Relaxed structures: ScGe2InTe5

In ScGe2InTe5, every Sc atom was replaced by Ga or Bi. Each began in the structure of ScGe2InTe5, and the atoms and the lattice relaxed within its symmetry.

GaGe2InTe5 (P3m1), held on the lattice of ScGe2InTe5, relaxed in rev-vdW-DF2 (VASP):
{"group": "P3m1", "cell": {"a": 4.211, "c": 17.005}, "sites": [["Ga", "1a", 0, 0, 0.6789], ["Ge", "1b", "1/3", "2/3", 0.892], ["Ge", "1c", "2/3", "1/3", 0.0998], ["In", "1a", 0, 0, 0.3204], ["Te", "1a", 0, 0, 0.9989], ["Te", "1b", "1/3", "2/3", 0.2003], ["Te", "1b", "1/3", "2/3", 0.6008], ["Te", "1c", "2/3", "1/3", 0.412], ["Te", "1c", "2/3", "1/3", 0.797]]}
